Relaxed structures from a DFT study of B on Si's site in Si3N4 (P63/m)

They can include metastable forms and reference structures, such as a clean host or a free molecule. Learned potentials proposed many of the starting structures, and made any amorphous part.

A periodic cell (BN48Si35, charge -1), relaxed in r2SCAN:
84
Lattice="3.8028 -6.5866 5.8122 -7.6055 0 5.8122 -3.8028 -6.5866 -5.8122" pbc="T T T"
N -2.788 -8.758 -2.185
N -6.168 -6.358 -2.203
N -2.43 -4.622 -2.178
N -4.826 -4.392 -0.765
Si -3.589 -9.259 -0.726
N -5.183 -8.558 -0.735
N -9.032 -6.781 -0.721
N -1.394 -6.813 -0.72
Si -6.229 -5.416 -0.744
Si -1.595 -5.089 -0.734
N -1.371 -1.975 -0.721
N -0.948 -10.959 -0.617
B -0.181 -10.498 0.727
N -0.02 -8.91 0.726
N -7.608 -8.779 0.724
N -2.813 -8.734 0.724
Si -6.013 -8.101 0.722
Si -1.345 -7.813 0.722
Si -8.994 -7.738 0.727
N -6.192 -6.373 0.714
N -2.436 -4.631 0.72
Si -4.018 -3.913 0.703
N -3.803 -2.194 0.729
Si -2.212 -1.51 0.725
Si -2.341 -11.971 2.147
N -0.95 -10.955 2.068
Si -9.251 -5.044 2.145
Si -5.374 -11.646 2.193
N -3.776 -10.977 2.182
Si -3.587 -9.259 2.175
N -5.179 -8.556 2.177
N -9.029 -6.781 2.172
N -1.394 -6.814 2.167
Si -6.239 -5.424 2.173
Si 1.392 -5.445 2.188
Si -1.592 -5.091 2.17
N -7.628 -4.393 2.169
N -4.826 -4.406 2.172
N 0 -4.404 2.175
Si -7.405 -2.678 2.179
Si 0.207 -2.686 2.18
N -1.378 -1.977 2.177
N -6.224 -11.191 3.633
Si -0.208 -10.489 3.559
N -7.607 -8.775 3.616
N -2.788 -8.756 3.635
N 0.01 -8.768 3.642
Si -6.017 -8.108 3.631
Si 1.598 -8.09 3.64
Si -8.987 -7.738 3.625
Si -1.377 -7.744 3.631
N -6.191 -6.378 3.627
N -2.425 -4.627 3.629
Si -4.012 -3.915 3.635
N -6.587 -2.186 3.634
N -3.805 -2.189 3.638
Si -2.211 -1.502 3.624
Si -5.192 -1.148 3.64
Si -7.816 -10.497 3.702
N 1.448 -6.361 3.66
Si -5.444 -11.626 5.122
N -3.822 -10.978 5.097
Si -3.602 -9.262 5.086
N -5.183 -8.556 5.085
N -1.415 -6.792 5.087
Si -6.223 -5.453 5.099
Si 1.462 -5.386 5.117
Si -1.571 -5.065 5.086
N -7.605 -4.406 5.088
N -4.815 -4.424 5.101
N 0.023 -4.391 5.083
Si -7.398 -2.688 5.088
N -6.315 -11.148 6.539
N -2.787 -8.763 6.54
Si -6.068 -8.18 6.543
Si -1.384 -7.74 6.541
N -6.214 -6.42 6.549
N 1.415 -6.38 6.539
N -2.41 -4.609 6.544
N -6.586 -2.189 6.539
Si -4.005 -3.914 6.562
N -5.181 -8.556 7.999
N -1.419 -6.791 7.996
N -4.815 -4.413 8.02

A periodic cell (BN48Si35, charge +1, atomic moments summing to 1.4 μB), relaxed in r2SCAN:
84
Lattice="3.8028 -6.5866 5.8122 -7.6055 0 5.8122 -3.8028 -6.5866 -5.8122" pbc="T T T"
N -2.793 -8.767 -2.179
N -6.157 -6.363 -2.204
N -2.425 -4.621 -2.174
N -4.823 -4.385 -0.769
Si -3.606 -9.266 -0.728
N -5.188 -8.561 -0.732
N -9.034 -6.787 -0.718
N -1.401 -6.806 -0.714
Si -6.218 -5.422 -0.747
Si -1.593 -5.071 -0.723
N -1.384 -1.986 -0.732
N -0.944 -10.966 -0.621
B -0.18 -10.542 0.729
N -0.021 -8.903 0.731
N -2.815 -8.758 0.729
Si -6.015 -8.1 0.722
Si -1.425 -7.764 0.728
Si -9.001 -7.74 0.73
N -6.189 -6.372 0.713
N -2.437 -4.625 0.721
Si -4.02 -3.91 0.704
N -3.805 -2.193 0.692
Si -2.211 -1.519 0.722
N -7.611 -8.775 0.757
N -0.946 -10.97 2.07
Si -2.358 -11.992 2.151
Si -5.38 -11.658 2.182
N -3.781 -10.983 2.185
Si -3.605 -9.266 2.184
N -5.189 -8.557 2.182
N -9.031 -6.789 2.183
N -1.4 -6.801 2.167
Si -6.224 -5.426 2.171
Si 1.395 -5.426 2.193
Si -9.229 -5.058 2.17
Si -1.595 -5.066 2.173
N -7.62 -4.398 2.18
N -4.825 -4.397 2.172
N 0.003 -4.4 2.177
Si -7.389 -2.686 2.181
Si 0.203 -2.68 2.176
N -1.385 -1.985 2.174
N 0.008 -8.767 3.541
N -6.22 -11.194 3.631
Si -0.199 -10.508 3.567
N -2.795 -8.754 3.633
Si -6.005 -8.091 3.633
Si 1.613 -8.081 3.634
Si -9.014 -7.735 3.636
Si -1.398 -7.735 3.626
N -6.19 -6.375 3.631
N -2.425 -4.623 3.629
Si -4.011 -3.91 3.634
N -6.592 -2.179 3.634
N -3.808 -2.187 3.64
Si -2.212 -1.508 3.624
Si -5.193 -1.149 3.635
Si -7.8 -10.509 3.689
N -7.609 -8.77 3.699
N 1.457 -6.358 3.655
Si -5.426 -11.643 5.101
N -3.817 -10.985 5.09
Si -3.591 -9.274 5.085
N -5.187 -8.572 5.088
N -1.406 -6.794 5.078
Si -6.215 -5.436 5.092
Si 1.437 -5.399 5.118
Si -1.58 -5.066 5.084
N -7.602 -4.4 5.092
N -4.814 -4.413 5.101
N 0.019 -4.395 5.087
Si -7.399 -2.678 5.086
N -6.299 -11.159 6.541
N -2.793 -8.76 6.537
Si -5.997 -8.126 6.544
Si -1.384 -7.739 6.535
N -6.205 -6.404 6.55
N 1.43 -6.383 6.536
N -2.413 -4.609 6.542
N -6.593 -2.182 6.538
Si -4.004 -3.912 6.559
N -5.18 -8.573 7.992
N -1.414 -6.796 7.99
N -4.811 -4.399 8.024

A periodic cell (BN48Si35, atomic moments summing to 0.7 μB), relaxed in r2SCAN:
84
Lattice="3.8028 -6.5866 5.8122 -7.6055 0 5.8122 -3.8028 -6.5866 -5.8122" pbc="T T T"
N -2.792 -8.754 -2.18
N -6.163 -6.359 -2.205
N -2.424 -4.616 -2.179
N -4.82 -4.382 -0.771
Si -3.603 -9.263 -0.73
N -5.188 -8.558 -0.733
N -9.024 -6.781 -0.719
N -1.4 -6.798 -0.715
Si -6.221 -5.416 -0.748
Si -1.589 -5.064 -0.731
N -1.38 -1.976 -0.733
N -0.953 -10.967 -0.62
B -0.175 -10.575 0.726
N -0.018 -8.901 0.726
N -2.821 -8.743 0.726
Si -6.014 -8.096 0.724
Si -1.423 -7.76 0.724
Si -8.996 -7.733 0.73
N -6.182 -6.37 0.711
N -2.433 -4.621 0.719
Si -4.017 -3.907 0.701
N -3.803 -2.189 0.695
Si -2.211 -1.509 0.72
N -7.608 -8.772 0.753
Si -2.359 -11.98 2.147
N -0.955 -10.966 2.069
Si -5.378 -11.648 2.188
N -3.783 -10.978 2.181
Si -3.601 -9.266 2.181
N -5.187 -8.555 2.185
N -9.022 -6.785 2.182
N -1.4 -6.797 2.165
Si -6.228 -5.422 2.169
Si 1.395 -5.42 2.194
Si -1.591 -5.062 2.172
Si -9.235 -5.047 2.153
N -7.618 -4.394 2.171
N -4.823 -4.397 2.169
N 0.003 -4.393 2.178
Si -7.388 -2.684 2.179
Si 0.205 -2.674 2.178
N -1.383 -1.977 2.172
N 0.01 -8.763 3.541
N -6.217 -11.188 3.636
Si -0.203 -10.503 3.555
N -2.791 -8.752 3.632
Si -6.005 -8.09 3.637
Si 1.61 -8.077 3.631
Si -9.002 -7.73 3.634
Si -1.391 -7.734 3.624
N -6.185 -6.369 3.631
N -2.426 -4.621 3.63
Si -4.011 -3.905 3.631
N -6.589 -2.175 3.632
N -3.803 -2.183 3.634
Si -2.209 -1.502 3.623
Si -5.189 -1.143 3.639
Si -7.804 -10.505 3.707
N -7.605 -8.766 3.713
N 1.45 -6.354 3.654
Si -5.431 -11.631 5.117
N -3.813 -10.98 5.097
Si -3.588 -9.271 5.087
N -5.175 -8.556 5.087
N -1.408 -6.792 5.077
Si -6.218 -5.43 5.093
Si 1.443 -5.391 5.118
Si -1.577 -5.062 5.087
N -7.601 -4.393 5.09
N -4.813 -4.407 5.099
N 0.017 -4.391 5.086
Si -7.396 -2.676 5.085
N -6.299 -11.158 6.542
N -2.785 -8.756 6.538
Si -5.99 -8.122 6.542
Si -1.382 -7.734 6.537
N -6.202 -6.397 6.55
N 1.415 -6.379 6.537
N -2.415 -4.607 6.543
N -6.59 -2.177 6.538
Si -4.004 -3.907 6.562
N -5.172 -8.557 7.993
N -1.412 -6.789 7.993
N -4.809 -4.394 8.028

A periodic cell (BN96Si71, charge -1), relaxed in r2SCAN:
168
Lattice="0 13.1731 0 11.4083 6.5866 0 -3.8028 6.5866 -11.6244" pbc="T T T"
N -2.505 8.609 -10.898
N 1.02 10.996 -10.897
N 3.805 10.978 -10.899
Si -2.258 11.578 -10.896
Si 5.397 11.662 -10.899
Si 2.422 12.019 -10.897
N -2.413 13.337 -10.895
N 5.218 13.375 -10.898
N 1.393 15.148 -10.895
Si -0.2 15.84 -10.893
B 7.423 15.85 -10.898
N 7.592 17.446 -10.899
N -2.782 17.569 -10.898
N -0.001 17.561 -10.897
N 4.795 17.608 -10.9
Si 1.593 18.241 -10.901
Si 6.26 18.533 -10.901
Si -1.387 18.606 -10.898
N 1.411 19.968 -10.903
N 5.174 21.717 -10.903
Si 3.594 22.433 -10.904
N -1.42 6.39 -9.453
Si -1.642 8.131 -9.481
N -0.017 8.783 -9.456
Si -2.42 14.307 -9.451
Si 5.263 14.37 -9.48
N 6.65 15.386 -9.549
Si 4.02 17.087 -9.451
N 6.215 19.534 -9.457
Si 1.366 20.923 -9.451
Si 6.015 21.254 -9.455
N 2.78 8.766 -9.448
Si 0.205 10.498 -9.446
N -1.372 11.204 -9.438
N 6.233 11.196 -9.448
N 2.391 12.968 -9.443
Si 2.237 14.697 -9.441
N -1.013 15.333 -9.442
N 3.828 15.369 -9.443
N 2.425 17.787 -9.445
N 7.606 21.941 -9.448
Si 7.815 23.659 -9.448
Si 7.402 15.856 -8.07
Si -1.385 5.438 -8.004
N -2.422 8.566 -7.995
Si 3.599 9.266 -7.998
N 1.022 10.996 -7.99
N 3.811 10.987 -7.992
Si -2.207 11.654 -7.99
Si 5.404 11.674 -8.002
Si 2.422 12.021 -7.992
N -2.381 13.382 -7.982
N 5.245 13.4 -8.014
N 1.385 15.146 -7.987
Si -0.205 15.845 -7.987
N -0.001 17.566 -7.997
N 4.82 17.597 -7.993
N 7.615 17.574 -7.984
Si 1.591 18.243 -7.996
Si 6.234 18.602 -7.997
N 1.409 19.97 -7.996
N 5.178 21.719 -8
N 8.624 24.167 -7.997
Si -1.591 8.111 -6.554
Si 5.202 14.342 -6.56
N 6.596 15.368 -6.576
N -1.409 6.383 -6.547
Si 1.386 7.747 -6.543
N 0.005 8.786 -6.54
N 2.792 8.767 -6.54
Si 0.213 10.502 -6.537
Si 7.817 10.501 -6.542
N -1.366 11.213 -6.531
N 6.233 11.21 -6.545
N 2.396 12.97 -6.536
Si 2.217 14.698 -6.53
N -1.01 15.352 -6.525
N 3.809 15.373 -6.538
Si 4.016 17.09 -6.544
N 2.429 17.796 -6.541
N 6.2 19.556 -6.54
Si 8.996 20.919 -6.531
Si 6.018 21.278 -6.544
N 7.61 21.957 -6.54
N 0.005 4.398 -5.088
Si 1.596 5.074 -5.086
Si -1.378 5.435 -5.092
N 1.416 6.8 -5.088
N 5.183 8.559 -5.088
Si 3.599 9.266 -5.085
N 1.023 11 -5.082
N 3.807 10.984 -5.084
N 8.625 11.003 -5.09
Si 5.399 11.664 -5.093
Si 2.424 12.023 -5.08
N 5.223 13.389 -5.1
N 1.379 15.146 -5.076
N 8.983 15.147 -5.096
Si -0.206 15.853 -5.059
Si 7.399 15.855 -5.114
N 4.825 17.59 -5.089
N 7.612 17.573 -5.085
Si 9.203 18.252 -5.08
Si 6.229 18.608 -5.087
N 9.025 19.978 -5.071
N -1.008 2.193 -3.596
N 2.436 4.624 -3.636
N 6.199 6.385 -3.631
Si 1.386 7.745 -3.63
Si 6.022 8.111 -3.633
N 0.001 8.783 -3.635
N 2.792 8.764 -3.63
N 7.613 8.787 -3.635
Si 0.211 10.5 -3.629
Si 7.818 10.505 -3.633
N 6.231 11.209 -3.638
N 2.394 12.969 -3.626
N 10.001 12.968 -3.638
Si 5.191 14.335 -3.643
Si 2.213 14.698 -3.617
Si 9.816 14.691 -3.64
N 3.809 15.373 -3.635
N 6.595 15.355 -3.649
Si 4.017 17.089 -3.635
N 10.038 17.797 -3.628
Si 9.006 20.929 -3.611
N 0.009 4.401 -2.188
Si 1.596 5.066 -2.178
Si 6.225 5.433 -2.176
N 1.42 6.794 -2.182
N 5.188 8.56 -2.178
Si 3.598 9.258 -2.171
N 1.02 10.993 -2.176
N 3.802 10.979 -2.174
N 8.622 11.01 -2.184
Si 5.394 11.658 -2.182
Si 2.418 12.025 -2.168
Si 10.037 12.016 -2.18
N 5.213 13.384 -2.187
N 8.98 15.132 -2.183
N 1.381 15.152 -2.177
Si 7.401 15.852 -2.188
N 4.824 17.583 -2.18
N 7.614 17.573 -2.181
Si 9.206 18.26 -2.171
N 9.047 19.986 -2.157
Si -0.204 2.682 -2.103
Si 4.008 3.91 -0.724
N 2.43 4.616 -0.73
N 6.194 6.382 -0.726
Si 1.382 7.721 -0.715
Si 9.066 7.784 -0.693
Si 6.041 8.11 -0.725
N 2.79 8.746 -0.718
N -0.001 8.768 -0.726
N 7.631 8.783 -0.728
Si 0.209 10.486 -0.724
Si 7.823 10.501 -0.725
N 6.228 11.201 -0.733
N 10.017 12.947 -0.72
N 2.382 12.975 -0.719
Si 5.169 14.336 -0.731
Si 2.161 14.717 -0.691
Si 9.817 14.667 -0.727
N 3.786 15.369 -0.719
N 6.583 15.352 -0.736
N 10.036 17.783 -0.725
N 10.454 8.798 -0.624

A periodic cell (BN96Si71, atomic moments summing to 0.7 μB), relaxed in r2SCAN:
168
Lattice="0 13.1731 0 11.4083 6.5866 0 -3.8028 6.5866 -11.6244" pbc="T T T"
N -2.504 8.595 -10.896
N 1.022 10.996 -10.896
N 3.802 10.977 -10.901
Si -2.196 11.624 -10.894
Si 5.394 11.656 -10.898
Si 2.424 12.022 -10.896
N -2.411 13.35 -10.893
N 5.21 13.371 -10.897
N 1.389 15.147 -10.894
Si -0.201 15.843 -10.891
B 7.427 15.763 -10.896
N 7.589 17.444 -10.896
N -2.783 17.573 -10.898
N -0.002 17.562 -10.893
N 4.786 17.604 -10.898
Si 1.589 18.241 -10.9
Si -1.387 18.605 -10.896
Si 6.192 18.576 -10.898
N 1.412 19.966 -10.903
N 5.171 21.721 -10.902
Si 3.587 22.435 -10.904
N 6.651 15.373 -9.558
Si -1.633 8.121 -9.476
N -0.016 8.779 -9.458
Si 5.247 14.362 -9.481
N 6.204 19.541 -9.458
Si 1.369 20.917 -9.45
Si 6.013 21.273 -9.455
N -1.419 6.387 -9.45
N 2.777 8.767 -9.448
Si 0.217 10.489 -9.445
N -1.367 11.208 -9.44
N 6.23 11.195 -9.448
N 2.391 12.969 -9.442
Si -2.419 14.323 -9.442
Si 2.228 14.694 -9.44
N -1.012 15.337 -9.438
N 3.823 15.368 -9.445
Si 4.005 17.082 -9.444
N 2.42 17.788 -9.442
N 7.605 21.947 -9.449
Si 7.815 23.668 -9.447
Si 7.404 15.84 -8.075
N 7.613 17.576 -8.07
Si -1.386 5.437 -7.998
N -2.421 8.566 -7.996
Si 3.595 9.268 -7.997
N 1.019 10.998 -7.992
N 3.809 10.987 -7.993
Si -2.198 11.667 -7.991
Si 5.402 11.672 -8.001
Si 2.422 12.022 -7.991
N -2.384 13.387 -7.98
N 5.246 13.402 -8.017
N 1.383 15.147 -7.986
Si -0.205 15.847 -7.981
N -0.003 17.566 -7.984
N 4.816 17.593 -7.993
Si 1.587 18.245 -7.99
Si 6.217 18.606 -7.999
N 1.408 19.97 -7.994
N 5.177 21.719 -8
N 8.623 24.169 -7.995
Si -1.589 8.108 -6.55
Si 5.198 14.344 -6.562
N 6.595 15.377 -6.585
N -1.409 6.382 -6.54
Si 1.386 7.748 -6.543
N 0.003 8.786 -6.541
N 2.79 8.769 -6.54
Si 0.211 10.501 -6.538
Si 7.814 10.504 -6.542
N -1.376 11.21 -6.537
N 6.231 11.21 -6.545
N 2.395 12.971 -6.536
Si 2.215 14.697 -6.529
N -1.009 15.356 -6.517
N 3.807 15.374 -6.539
Si 4.01 17.09 -6.538
N 2.425 17.797 -6.535
N 6.204 19.553 -6.546
Si 8.995 20.926 -6.524
Si 6.018 21.281 -6.544
N 7.608 21.959 -6.541
N 0.004 4.399 -5.053
Si 1.595 5.078 -5.08
Si -1.383 5.434 -5.087
N 1.414 6.801 -5.086
N 5.181 8.555 -5.09
Si 3.598 9.267 -5.085
N 1.017 11.003 -5.084
N 3.806 10.985 -5.084
N 8.623 11.003 -5.088
Si 5.397 11.666 -5.094
Si 2.422 12.023 -5.081
N 5.226 13.393 -5.104
N 1.378 15.147 -5.074
N 8.982 15.143 -5.093
Si -0.204 15.852 -5.052
Si 7.4 15.853 -5.117
N 4.818 17.593 -5.085
N 7.611 17.574 -5.117
Si 9.202 18.256 -5.081
Si 6.223 18.608 -5.088
N 9.027 19.982 -5.066
N 6.593 15.361 -3.653
N -1.009 2.201 -3.583
N 2.427 4.622 -3.626
N 6.2 6.383 -3.634
Si 1.386 7.75 -3.633
Si 6.019 8.11 -3.633
N 0.001 8.786 -3.632
N 2.791 8.765 -3.63
N 7.609 8.789 -3.631
Si 0.209 10.504 -3.631
Si 7.814 10.505 -3.635
N 6.23 11.211 -3.639
N 2.392 12.97 -3.626
N 10.005 12.966 -3.629
Si 5.191 14.335 -3.644
Si 2.214 14.696 -3.619
Si 9.818 14.694 -3.637
N 3.807 15.372 -3.632
Si 4.013 17.086 -3.631
N 10.033 17.797 -3.63
Si 9.001 20.933 -3.607
Si 1.604 5.079 -2.172
Si 6.224 5.435 -2.178
N 1.415 6.798 -2.179
N 5.186 8.559 -2.178
Si 3.598 9.261 -2.172
N 1.017 10.996 -2.177
N 3.8 10.98 -2.174
N 8.62 11.006 -2.179
Si 5.391 11.659 -2.184
Si 2.418 12.024 -2.17
Si 10.019 12.02 -2.175
N 5.214 13.385 -2.19
N 8.978 15.132 -2.18
N 1.383 15.153 -2.172
Si 7.397 15.854 -2.19
N 4.821 17.584 -2.177
N 7.612 17.574 -2.189
Si 9.205 18.259 -2.172
N 9.048 19.988 -2.154
Si -0.2 2.666 -2.094
N 0.007 4.403 -2.1
Si 4.02 3.901 -0.722
N 2.436 4.619 -0.724
N 6.194 6.381 -0.726
Si 1.382 7.736 -0.719
Si 9.05 7.776 -0.689
Si 6.032 8.107 -0.725
N 2.789 8.75 -0.718
N -0.001 8.774 -0.724
N 7.626 8.781 -0.725
Si 0.209 10.495 -0.725
Si 7.808 10.496 -0.728
N 6.224 11.202 -0.733
N 2.383 12.973 -0.718
N 10.007 12.954 -0.715
Si 5.173 14.331 -0.732
Si 2.169 14.708 -0.692
Si 9.816 14.686 -0.725
N 3.787 15.365 -0.714
N 6.58 15.355 -0.737
N 10.032 17.781 -0.725
N 10.455 8.785 -0.613

A periodic cell (BN48Si35, charge +1, net moment 2 μB), relaxed in HSE06:
84
Lattice="3.8028 -6.5866 5.8122 -7.6055 0 5.8122 -3.8028 -6.5866 -5.8122" pbc="T T T"
N -2.791 -8.768 -2.179
N -6.159 -6.359 -2.204
N -2.425 -4.617 -2.165
N -4.826 -4.38 -0.774
Si -3.606 -9.267 -0.729
N -5.188 -8.561 -0.734
N -9.049 -6.785 -0.717
N -1.404 -6.803 -0.715
Si -6.213 -5.425 -0.746
Si -1.592 -5.067 -0.711
N -1.385 -1.99 -0.731
N -0.925 -10.987 -0.6
B -0.23 -10.544 0.725
N -0.019 -8.901 0.726
N -2.823 -8.747 0.727
Si -6.014 -8.103 0.721
Si -8.997 -7.752 0.729
Si -1.439 -7.75 0.728
N -6.187 -6.372 0.713
N -2.44 -4.623 0.727
Si -4.022 -3.906 0.704
N -3.807 -2.194 0.699
Si -2.213 -1.524 0.723
N -7.609 -8.775 0.752
N -0.927 -10.983 2.048
Si -2.358 -11.997 2.141
Si -5.372 -11.649 2.169
N -3.772 -10.98 2.182
Si -3.604 -9.264 2.181
N -5.192 -8.561 2.184
N -9.041 -6.79 2.178
N -1.403 -6.801 2.168
Si -6.218 -5.43 2.17
Si 1.394 -5.423 2.2
Si -9.203 -5.073 2.218
Si -1.594 -5.065 2.177
N -7.624 -4.396 2.166
N -4.829 -4.394 2.172
N 0.002 -4.401 2.176
Si -7.388 -2.68 2.179
Si 0.203 -2.683 2.178
N -1.383 -1.984 2.176
N 0.006 -8.767 3.537
N -6.213 -11.184 3.62
Si -0.203 -10.498 3.559
N -2.789 -8.762 3.632
Si -6.015 -8.097 3.634
Si 1.605 -8.088 3.636
Si -9.009 -7.744 3.642
Si -1.391 -7.735 3.628
N -6.191 -6.375 3.631
N -2.425 -4.619 3.631
Si -4.011 -3.907 3.637
N -6.595 -2.18 3.633
N -3.809 -2.182 3.64
Si -2.21 -1.507 3.623
Si -5.196 -1.153 3.627
Si -7.805 -10.505 3.701
N -7.611 -8.771 3.716
N 1.458 -6.363 3.656
Si -5.399 -11.654 5.051
N -3.818 -10.978 5.101
Si -3.585 -9.263 5.086
N -5.189 -8.576 5.091
N -1.409 -6.794 5.079
Si -6.215 -5.43 5.091
Si 1.445 -5.408 5.122
Si -1.574 -5.064 5.082
N -7.604 -4.402 5.087
N -4.815 -4.409 5.101
N 0.028 -4.397 5.087
Si -7.401 -2.683 5.087
N -6.322 -11.162 6.541
N -2.788 -8.76 6.539
Si -5.986 -8.104 6.542
Si -1.379 -7.736 6.535
N 1.413 -6.394 6.537
N -2.411 -4.606 6.537
N -6.593 -2.182 6.538
N -6.194 -6.393 6.55
Si -4.003 -3.912 6.562
N -5.188 -8.583 7.988
N -1.418 -6.79 7.991
N -4.81 -4.396 8.031

A periodic cell (BN48Si35, net moment 1 μB), relaxed in HSE06:
84
Lattice="3.8028 -6.5866 5.8122 -7.6055 0 5.8122 -3.8028 -6.5866 -5.8122" pbc="T T T"
N -2.791 -8.755 -2.182
N -6.163 -6.355 -2.203
N -2.425 -4.617 -2.181
N -4.825 -4.381 -0.774
Si -3.603 -9.26 -0.732
N -5.189 -8.555 -0.734
N -9.025 -6.781 -0.72
N -1.401 -6.8 -0.721
Si -6.226 -5.415 -0.745
Si -1.594 -5.065 -0.731
N -1.376 -1.977 -0.728
N -0.95 -10.968 -0.617
B -0.181 -10.583 0.727
N -0.017 -8.903 0.726
N -2.824 -8.738 0.725
Si -6.016 -8.094 0.722
Si -1.426 -7.754 0.722
Si -8.993 -7.734 0.728
N -6.183 -6.367 0.715
N -2.436 -4.62 0.72
Si -4.02 -3.906 0.697
N -3.802 -2.19 0.698
Si -2.211 -1.512 0.724
N -7.607 -8.773 0.751
Si -2.356 -11.982 2.145
N -0.953 -10.966 2.068
Si -9.239 -5.046 2.148
Si -5.374 -11.646 2.19
N -3.778 -10.974 2.181
Si -3.601 -9.261 2.182
N -5.188 -8.554 2.182
N -9.022 -6.783 2.178
N -1.4 -6.801 2.166
Si -6.231 -5.418 2.171
Si 1.395 -5.424 2.197
Si -1.592 -5.065 2.17
N -7.623 -4.391 2.17
N -4.823 -4.396 2.168
N 0.003 -4.395 2.177
Si -7.386 -2.681 2.179
Si 0.208 -2.676 2.176
N -1.379 -1.977 2.175
N 0.01 -8.761 3.536
N -6.219 -11.19 3.636
Si -0.203 -10.499 3.554
N -2.789 -8.754 3.633
Si -6.009 -8.093 3.636
Si 1.609 -8.081 3.637
Si -8.998 -7.732 3.628
Si -1.389 -7.734 3.629
N -6.187 -6.37 3.63
N -2.425 -4.621 3.628
Si -4.011 -3.906 3.633
N -6.586 -2.176 3.634
N -3.804 -2.185 3.634
Si -2.212 -1.499 3.622
Si -5.187 -1.143 3.637
Si -7.807 -10.506 3.707
N -7.606 -8.769 3.719
N 1.449 -6.356 3.657
Si -5.432 -11.631 5.117
N -3.817 -10.974 5.097
Si -3.586 -9.266 5.089
N -5.175 -8.552 5.086
N -1.407 -6.789 5.081
Si -6.218 -5.43 5.091
Si 1.448 -5.393 5.12
Si -1.574 -5.06 5.084
N -7.605 -4.397 5.089
N -4.812 -4.411 5.102
N 0.022 -4.389 5.085
Si -7.394 -2.679 5.085
N -6.309 -11.159 6.539
N -2.781 -8.757 6.539
Si -5.982 -8.121 6.544
Si -1.379 -7.734 6.538
N -6.202 -6.397 6.549
N 1.415 -6.383 6.537
N -2.411 -4.611 6.543
N -6.588 -2.178 6.538
Si -4 -3.907 6.563
N -5.17 -8.553 7.998
N -1.412 -6.787 7.992
N -4.81 -4.398 8.027

A periodic cell (BN48Si35, charge -1), relaxed in HSE06:
84
Lattice="3.8028 -6.5866 5.8122 -7.6055 0 5.8122 -3.8028 -6.5866 -5.8122" pbc="T T T"
N -2.787 -8.758 -2.183
N -6.167 -6.361 -2.201
N -2.431 -4.623 -2.177
N -4.826 -4.393 -0.763
Si -3.589 -9.258 -0.725
N -5.183 -8.557 -0.735
N -9.032 -6.78 -0.721
N -1.394 -6.812 -0.72
Si -6.231 -5.417 -0.744
Si -1.595 -5.087 -0.733
N -1.369 -1.976 -0.722
N -0.953 -10.964 -0.623
B -0.186 -10.497 0.725
N -0.016 -8.905 0.724
N -7.609 -8.778 0.724
N -2.811 -8.737 0.724
Si -6.014 -8.103 0.722
Si -1.345 -7.813 0.723
Si -8.994 -7.736 0.727
N -6.192 -6.374 0.714
N -2.436 -4.631 0.72
Si -4.018 -3.911 0.703
N -3.803 -2.193 0.727
Si -2.211 -1.513 0.725
Si -2.346 -11.975 2.147
N -0.954 -10.96 2.072
Si -9.251 -5.042 2.146
Si -5.374 -11.644 2.192
N -3.777 -10.976 2.182
Si -3.587 -9.259 2.176
N -5.179 -8.556 2.176
N -9.03 -6.781 2.172
N -1.394 -6.812 2.169
Si -6.24 -5.426 2.174
Si 1.391 -5.444 2.188
Si -1.592 -5.088 2.17
N -7.627 -4.394 2.17
N -4.827 -4.407 2.171
N 0 -4.404 2.177
Si -7.404 -2.679 2.179
Si 0.21 -2.686 2.181
N -1.375 -1.977 2.176
N -6.223 -11.191 3.633
Si -0.208 -10.489 3.56
N -7.607 -8.773 3.618
N -2.787 -8.756 3.635
N 0.011 -8.767 3.639
Si -6.017 -8.109 3.631
Si 1.599 -8.093 3.64
Si -8.986 -7.736 3.626
Si -1.376 -7.743 3.632
N -6.191 -6.379 3.628
N -2.425 -4.626 3.629
Si -4.013 -3.913 3.633
N -6.587 -2.184 3.634
N -3.804 -2.189 3.637
Si -2.209 -1.504 3.624
Si -5.19 -1.147 3.639
Si -7.814 -10.495 3.702
N 1.448 -6.363 3.657
Si -5.446 -11.624 5.122
N -3.822 -10.978 5.097
Si -3.599 -9.263 5.087
N -5.182 -8.558 5.083
N -1.415 -6.79 5.086
Si -6.224 -5.452 5.099
Si 1.457 -5.391 5.116
Si -1.571 -5.063 5.087
N -7.605 -4.405 5.089
N -4.816 -4.424 5.099
N 0.023 -4.389 5.084
Si -7.395 -2.689 5.087
N -6.316 -11.148 6.54
N -2.786 -8.762 6.541
Si -6.065 -8.18 6.542
Si -1.382 -7.738 6.54
N -6.213 -6.419 6.549
N 1.418 -6.383 6.539
N -2.413 -4.607 6.544
N -6.586 -2.188 6.539
Si -4.008 -3.913 6.561
N -5.18 -8.558 7.999
N -1.418 -6.79 7.995
N -4.815 -4.412 8.02
